Relaxed structures from a DFT study of F on Se's site in GeSe (Pnma)

They can include metastable forms and reference structures, such as a clean host or a free molecule. Learned potentials proposed many of the starting structures, and made any amorphous part.

A periodic cell (FGe24Se23, net moment 1 μB), relaxed in HSE06:
48
Lattice="0 -3.7969 -9.0978 0 -11.3908 0 -10.9665 0 -4.5489" pbc="T T T"
Se -9.299 -12.335 -11.472
Se -9.205 -8.549 -11.445
Se -8.983 -4.733 -11.428
Ge -6.782 -8.567 -10.742
Ge -6.526 -4.778 -10.749
Ge -6.921 -12.605 -10.522
F -7.585 -13.6 -9.128
Se -3.736 -12.425 -9.073
Se -7.149 -10.438 -9.101
Se -3.717 -8.614 -9.07
Se -7.088 -6.642 -9.115
Se -3.701 -4.857 -9.076
Ge -9.596 -6.581 -8.625
Ge -9.635 -10.441 -8.547
Ge -10.324 -2.81 -8.163
Ge -4.074 -10.521 -7.402
Ge -4.036 -6.737 -7.358
Ge -4.047 -2.958 -7.416
Se -9.3 -8.49 -6.934
Se -9.385 -12.261 -6.761
Se -1.561 -6.716 -6.757
Se -9.328 -4.769 -6.841
Se -1.607 -10.531 -6.731
Se -1.633 -2.926 -6.743
Ge -6.86 -12.234 -6.405
Ge -6.812 -8.496 -6.39
Ge -6.798 -4.762 -6.409
Ge -1.409 -12.419 -5.065
Ge -1.277 -8.607 -5.061
Ge -1.43 -4.815 -5.04
Se -7.119 -10.387 -4.69
Se -7.061 -6.622 -4.672
Se -7.05 -2.839 -4.714
Se -3.929 -12.339 -4.593
Se -3.889 -4.864 -4.627
Se -3.748 -8.61 -4.524
Ge -9.543 -6.651 -4.063
Ge -9.555 -10.478 -4.013
Ge -9.5 -2.813 -3.941
Ge -4.888 -2.791 -3.132
Ge -4.136 -6.687 -2.893
Ge -4.118 -10.487 -2.845
Se -1.633 -10.505 -2.265
Se -1.659 -6.681 -2.265
Se -1.588 -2.891 -2.203
Ge -1.288 -8.582 -0.603
Ge -1.24 -4.81 -0.556
Ge -1.212 -0.976 -0.559

A periodic cell (FGe24Se23, charge -1), relaxed in HSE06:
48
Lattice="0 -3.7969 -9.0978 0 -11.3908 0 -10.9665 0 -4.5489" pbc="T T T"
Ge -9.584 -10.531 -13.042
Se -9.369 -8.5 -11.486
Se -9.523 -4.736 -11.547
Se -9.133 -12.38 -11.377
Ge -6.91 -8.252 -10.916
Ge -6.546 -12.127 -10.748
Ge -7.45 -4.187 -10.193
Ge -1.275 -12.346 -9.625
Ge -1.286 -8.525 -9.625
Ge -1.348 -4.733 -9.624
F -6.662 -13.179 -9.252
Se -7.065 -10.155 -9.237
Se -7.305 -6.494 -9.122
Se -3.726 -12.36 -9.02
Se -3.751 -8.566 -9.035
Se -3.802 -4.753 -9.039
Ge -9.51 -3.172 -8.794
Ge -9.488 -10.518 -8.676
Ge -9.717 -6.74 -8.491
Ge -4.106 -10.471 -7.365
Ge -4.106 -6.674 -7.363
Ge -4.125 -2.866 -7.344
Se -9.063 -12.491 -7.157
Se -9.316 -8.645 -6.863
Se -9.503 -4.795 -6.848
Se -1.659 -10.457 -6.714
Se -1.655 -6.65 -6.744
Se -1.664 -2.822 -6.739
Ge -6.718 -12.328 -6.308
Ge -6.842 -8.517 -6.279
Ge -7.024 -4.695 -6.348
Ge -1.326 -8.539 -5.06
Ge -1.201 -4.713 -5.092
Ge -1.332 -12.357 -5.011
Se -7.088 -10.449 -4.613
Se -7.131 -6.588 -4.613
Se -7.241 -2.826 -4.64
Se -3.792 -8.551 -4.495
Se -3.723 -4.732 -4.499
Se -3.824 -12.352 -4.45
Ge -9.563 -10.382 -4.068
Ge -9.694 -2.855 -4.144
Ge -4.112 -6.633 -2.861
Ge -4.176 -10.442 -2.787
Ge -4.117 -2.886 -2.788
Se -1.681 -10.444 -2.205
Se -1.663 -6.644 -2.192
Se -1.642 -2.842 -2.203

A periodic cell (FGe24Se23, charge +1), relaxed in DD-RSH-CAM:
48
Lattice="0 -3.7969 -9.0978 0 -11.3908 0 -10.9665 0 -4.5489" pbc="T T T"
Ge -9.626 -6.601 -13.03
Se -9.301 -12.347 -11.439
Se -9.245 -8.523 -11.389
Se -9.286 -4.636 -11.41
Ge -6.801 -12.353 -10.949
Ge -6.813 -4.552 -10.927
Ge -6.77 -8.433 -10.764
F -7.07 -14.206 -9.988
Ge -1.334 -12.374 -9.599
Ge -1.261 -4.689 -9.562
Ge -1.274 -8.666 -9.515
Se -7.085 -10.48 -9.179
Se -7.165 -6.457 -9.153
Se -3.826 -12.41 -9.07
Se -3.785 -8.589 -9.057
Se -3.755 -4.804 -9.073
Ge -9.55 -10.436 -8.602
Ge -9.617 -6.606 -8.566
Ge -10.368 -2.845 -8.181
Ge -4.184 -10.506 -7.405
Ge -4.126 -6.701 -7.38
Ge -4.124 -2.919 -7.385
Se -9.292 -12.304 -6.868
Se -9.193 -8.514 -6.929
Se -1.673 -10.479 -6.779
Se -1.632 -6.681 -6.762
Se -9.379 -4.753 -6.793
Se -1.66 -2.877 -6.77
Ge -6.801 -12.327 -6.252
Ge -6.729 -8.468 -6.289
Ge -6.852 -4.637 -6.241
Ge -1.344 -12.35 -5.112
Ge -1.271 -8.584 -5.081
Ge -1.317 -4.782 -5.104
Se -7.128 -10.393 -4.627
Se -7.048 -6.585 -4.57
Se -3.791 -12.409 -4.493
Se -3.743 -8.594 -4.495
Se -3.765 -4.806 -4.493
Se -7.151 -2.778 -4.51
Ge -9.621 -10.411 -4.082
Ge -9.555 -6.615 -4.002
Ge -4.089 -10.495 -2.81
Ge -4.11 -6.723 -2.806
Ge -4.102 -2.925 -2.843
Se -1.617 -10.466 -2.21
Se -1.643 -6.681 -2.177
Se -1.579 -2.891 -2.097

A periodic cell (FGe24Se23, net moment 1 μB), relaxed in DD-RSH-CAM:
48
Lattice="0 -3.7969 -9.0978 0 -11.3908 0 -10.9665 0 -4.5489" pbc="T T T"
Ge -9.528 -6.606 -13.032
Se -9.307 -12.339 -11.464
Se -9.209 -8.545 -11.442
Se -8.995 -4.72 -11.42
Ge -6.523 -4.771 -10.758
Ge -6.776 -8.559 -10.731
Ge -6.912 -12.6 -10.512
F -7.551 -13.562 -9.146
Se -3.726 -12.439 -9.08
Se -7.155 -10.43 -9.087
Se -3.713 -8.617 -9.077
Se -7.099 -6.628 -9.109
Se -3.695 -4.855 -9.09
Ge -9.618 -6.579 -8.616
Ge -9.651 -10.439 -8.539
Ge -10.332 -2.81 -8.16
Ge -4.087 -10.53 -7.412
Ge -4.048 -6.738 -7.368
Ge -4.057 -2.966 -7.415
Se -9.295 -8.487 -6.925
Se -9.373 -12.264 -6.755
Se -1.562 -6.721 -6.758
Se -9.324 -4.761 -6.834
Se -1.629 -2.922 -6.755
Se -1.61 -10.537 -6.737
Ge -6.837 -12.23 -6.397
Ge -6.795 -8.494 -6.381
Ge -6.78 -4.765 -6.403
Ge -1.393 -12.419 -5.066
Ge -1.26 -8.615 -5.065
Ge -1.418 -4.813 -5.048
Se -7.123 -10.383 -4.679
Se -7.066 -6.623 -4.658
Se -7.067 -2.84 -4.71
Se -3.921 -12.35 -4.596
Se -3.882 -4.874 -4.632
Se -3.743 -8.607 -4.531
Ge -9.562 -6.653 -4.058
Ge -9.573 -10.474 -4.019
Ge -4.914 -2.809 -3.145
Ge -4.153 -6.696 -2.885
Ge -4.13 -10.486 -2.847
Se -1.634 -10.514 -2.267
Se -1.656 -6.676 -2.277
Se -1.593 -2.902 -2.208
Ge -1.272 -8.58 -0.614
Ge -1.22 -4.813 -0.555
Ge -1.191 -0.985 -0.564

A periodic cell (FGe24Se23, charge -1), relaxed in DD-RSH-CAM:
48
Lattice="0 -3.7969 -9.0978 0 -11.3908 0 -10.9665 0 -4.5489" pbc="T T T"
Ge -9.595 -10.535 -13.038
Se -9.375 -8.502 -11.481
Se -9.527 -4.733 -11.542
Se -9.133 -12.384 -11.369
Ge -6.903 -8.254 -10.92
Ge -6.538 -12.138 -10.733
Ge -7.447 -4.183 -10.195
Ge -1.339 -4.731 -9.625
F -6.663 -13.174 -9.257
Se -7.062 -10.156 -9.232
Se -7.307 -6.491 -9.122
Se -3.734 -12.366 -9.022
Se -3.745 -8.568 -9.04
Se -3.803 -4.753 -9.045
Ge -9.517 -3.159 -8.788
Ge -9.497 -10.519 -8.676
Ge -9.732 -6.738 -8.489
Ge -4.117 -10.473 -7.367
Ge -4.111 -6.676 -7.366
Ge -4.132 -2.869 -7.341
Se -9.059 -12.489 -7.151
Se -9.319 -8.644 -6.857
Se -9.511 -4.79 -6.842
Se -1.661 -10.458 -6.721
Se -1.65 -6.647 -6.743
Se -1.661 -2.82 -6.743
Ge -6.702 -12.329 -6.309
Ge -6.831 -8.517 -6.275
Ge -7.019 -4.694 -6.346
Ge -1.315 -8.541 -5.06
Ge -1.184 -4.709 -5.09
Ge -1.326 -12.356 -5.01
Se -7.078 -10.451 -4.609
Se -7.128 -6.587 -4.605
Se -7.247 -2.825 -4.638
Se -3.832 -12.353 -4.452
Se -3.792 -8.551 -4.501
Se -3.716 -4.731 -4.505
Ge -9.568 -10.38 -4.071
Ge -9.709 -2.857 -4.145
Ge -4.119 -6.633 -2.866
Ge -4.194 -10.441 -2.786
Ge -4.12 -2.889 -2.788
Se -1.686 -10.445 -2.212
Se -1.659 -6.647 -2.197
Se -1.634 -2.842 -2.208
Ge -1.269 -8.552 -0.529
Ge -1.27 -4.729 -0.53

A periodic cell (FGe24Se23, net moment 1 μB), relaxed in HSE06:
48
Lattice="0 -3.7969 -9.0978 0 -11.3908 0 -10.9665 0 -4.5489" pbc="T T T"
Ge -9.591 -6.564 -13.07
Se -9.107 -12.285 -11.461
Se -9.243 -8.498 -11.438
Se -9.272 -4.638 -11.424
Ge -6.611 -12.234 -10.799
Ge -6.8 -8.418 -10.78
Ge -6.899 -4.391 -10.506
Se -7.085 -10.368 -9.157
Se -3.784 -12.392 -9.074
Se -7.189 -6.565 -9.111
F -7.495 -3.398 -9.095
Se -3.767 -8.552 -9.033
Se -3.668 -4.782 -9.044
Ge -9.565 -10.443 -8.612
Ge -9.647 -6.641 -8.547
Ge -10.304 -2.885 -8.245
Ge -4.129 -10.492 -7.414
Ge -4.057 -6.668 -7.361
Ge -4.015 -2.905 -7.333
Se -9.297 -12.306 -6.913
Se -9.265 -8.535 -6.906
Se -9.429 -4.777 -6.785
Se -1.543 -2.822 -6.813
Se -1.652 -10.409 -6.736
Se -1.6 -6.676 -6.735
Ge -6.775 -8.478 -6.361
Ge -6.887 -4.582 -6.363
Ge -6.817 -12.301 -6.315
Ge -1.306 -12.308 -5.123
Ge -1.331 -4.741 -5.113
Ge -1.404 -8.51 -4.986
Se -7.098 -10.39 -4.671
Se -7.025 -6.545 -4.673
Se -3.783 -4.7 -4.66
Se -3.904 -8.63 -4.557
Se -7.158 -2.758 -4.593
Se -3.764 -12.385 -4.528
Ge -9.552 -10.371 -4.043
Ge -9.526 -6.617 -4.013
Ge -4.622 -6.756 -3.004
Ge -4.079 -2.934 -2.933
Ge -4.121 -10.512 -2.82
Se -1.628 -10.43 -2.268
Se -1.949 -6.656 -2.278
Se -1.558 -2.866 -2.184
Ge -1.348 -8.462 -0.636
Ge -1.315 -4.913 -0.576
Ge -1.212 -0.858 -0.541

A periodic cell (FGe24Se23, atomic moments summing to 0.5 μB), relaxed in r2SCAN+rVV10:
48
Lattice="0 -3.7969 -9.0978 0 -11.3908 0 -10.9665 0 -4.5489" pbc="T T T"
Ge -9.53 -6.596 -13.026
Se -9.285 -12.347 -11.442
Se -9.226 -8.542 -11.442
Se -9.026 -4.706 -11.393
Ge -6.782 -8.566 -10.762
Ge -6.551 -4.751 -10.724
Ge -6.862 -12.589 -10.543
F -7.491 -13.595 -9.133
Se -3.745 -12.437 -9.075
Se -7.14 -10.432 -9.118
Se -3.716 -8.613 -9.083
Se -7.102 -6.643 -9.125
Se -3.689 -4.87 -9.094
Ge -9.627 -10.433 -8.559
Ge -9.61 -6.587 -8.616
Ge -10.362 -2.807 -8.222
Ge -4.088 -10.526 -7.409
Ge -4.039 -6.739 -7.367
Ge -4.085 -2.972 -7.424
Se -9.296 -8.493 -6.922
Se -9.309 -4.737 -6.883
Se -9.349 -12.281 -6.811
Se -1.556 -6.728 -6.758
Se -1.645 -2.911 -6.762
Se -1.61 -10.537 -6.74
Ge -6.826 -12.244 -6.423
Ge -6.796 -8.492 -6.375
Ge -6.788 -4.734 -6.413
Ge -1.399 -12.425 -5.06
Ge -1.285 -8.621 -5.059
Ge -1.413 -4.803 -5.059
Se -7.107 -10.396 -4.69
Se -7.07 -6.617 -4.662
Se -7.072 -2.817 -4.706
Se -3.92 -12.355 -4.557
Se -3.862 -4.868 -4.583
Se -3.765 -8.61 -4.511
Ge -9.554 -10.465 -4.011
Ge -9.556 -6.661 -4.044
Ge -4.962 -2.791 -3.094
Ge -4.143 -6.697 -2.861
Ge -4.13 -10.49 -2.828
Se -1.63 -10.515 -2.259
Se -1.641 -6.692 -2.269
Se -1.598 -2.898 -2.211
Ge -1.287 -8.589 -0.598
Ge -1.234 -4.816 -0.56
Ge -1.198 -0.989 -0.559

A periodic cell (FGe24Se23, net moment 1 μB), relaxed in DD-RSH-CAM:
48
Lattice="0 -3.7969 -9.0978 0 -11.3908 0 -10.9665 0 -4.5489" pbc="T T T"
Ge -9.603 -6.557 -13.06
Se -9.121 -12.281 -11.457
Se -9.245 -8.498 -11.429
Se -9.267 -4.63 -11.412
Ge -6.616 -12.239 -10.804
Ge -6.789 -8.421 -10.777
Ge -6.874 -4.394 -10.505
Se -7.084 -10.373 -9.152
Se -3.79 -12.396 -9.081
Se -7.189 -6.568 -9.107
F -7.446 -3.423 -9.11
Se -3.76 -8.555 -9.037
Se -3.668 -4.785 -9.047
Ge -9.577 -10.443 -8.606
Ge -9.66 -6.639 -8.547
Ge -10.329 -2.879 -8.25
Ge -4.141 -10.494 -7.419
Ge -4.061 -6.675 -7.36
Ge -4.025 -2.909 -7.333
Se -9.293 -12.307 -6.91
Se -9.266 -8.53 -6.9
Se -9.426 -4.77 -6.791
Se -1.541 -2.819 -6.818
Se -1.652 -10.412 -6.738
Se -1.591 -6.678 -6.74
Ge -6.764 -8.475 -6.362
Ge -6.874 -4.571 -6.362
Ge -6.802 -12.293 -6.31
Ge -1.301 -12.308 -5.118
Ge -1.315 -4.739 -5.117
Ge -1.393 -8.509 -4.982
Se -7.099 -10.383 -4.662
Se -7.024 -6.541 -4.668
Se -3.779 -4.705 -4.668
Se -3.905 -8.629 -4.565
Se -7.159 -2.751 -4.584
Se -3.772 -12.389 -4.528
Ge -9.565 -10.373 -4.043
Ge -9.546 -6.609 -4.011
Ge -4.654 -6.756 -3.02
Ge -4.101 -2.942 -2.934
Ge -4.136 -10.511 -2.819
Se -1.629 -10.431 -2.275
Se -1.944 -6.658 -2.283
Se -1.564 -2.867 -2.183
Ge -1.339 -8.463 -0.638
Ge -1.293 -4.918 -0.577
Ge -1.199 -0.855 -0.542

A periodic cell (FGe24Se23, atomic moments summing to 0.5 μB), relaxed in r2SCAN+rVV10:
48
Lattice="0 -3.7969 -9.0978 0 -11.3908 0 -10.9665 0 -4.5489" pbc="T T T"
Se -9.103 -12.32 -11.446
Se -9.234 -8.502 -11.445
Se -9.268 -4.645 -11.426
Ge -6.596 -12.263 -10.769
Ge -6.779 -8.42 -10.784
Ge -6.902 -4.362 -10.492
Se -7.071 -10.37 -9.15
Se -3.791 -12.369 -9.064
Se -7.178 -6.56 -9.121
Se -3.695 -4.772 -9.054
F -7.548 -3.377 -9.062
Se -3.767 -8.545 -9.041
Ge -9.564 -10.452 -8.639
Ge -9.663 -6.646 -8.561
Ge -10.308 -2.903 -8.272
Ge -4.12 -10.471 -7.397
Ge -4.071 -6.663 -7.369
Ge -4.042 -2.889 -7.344
Se -9.286 -12.329 -6.947
Se -9.272 -8.545 -6.922
Se -9.419 -4.789 -6.797
Se -1.557 -2.804 -6.8
Se -1.633 -10.4 -6.726
Se -1.605 -6.65 -6.733
Ge -6.802 -12.332 -6.355
Ge -6.772 -8.505 -6.382
Ge -6.87 -4.579 -6.394
Ge -1.301 -12.304 -5.102
Ge -1.35 -4.718 -5.096
Ge -1.391 -8.482 -4.985
Se -7.086 -10.417 -4.701
Se -7.018 -6.557 -4.698
Se -3.903 -8.625 -4.554
Se -3.807 -4.697 -4.641
Se -7.144 -2.766 -4.602
Se -3.768 -12.367 -4.515
Ge -9.547 -10.394 -4.053
Ge -9.526 -6.643 -3.993
Ge -9.586 -2.779 -3.988
Ge -4.719 -6.769 -3.021
Ge -4.093 -2.922 -2.921
Ge -4.111 -10.492 -2.807
Se -1.611 -10.42 -2.262
Se -1.931 -6.64 -2.248
Se -1.563 -2.857 -2.173
Ge -1.331 -8.448 -0.626
Ge -1.293 -4.896 -0.558
Ge -1.222 -0.851 -0.536
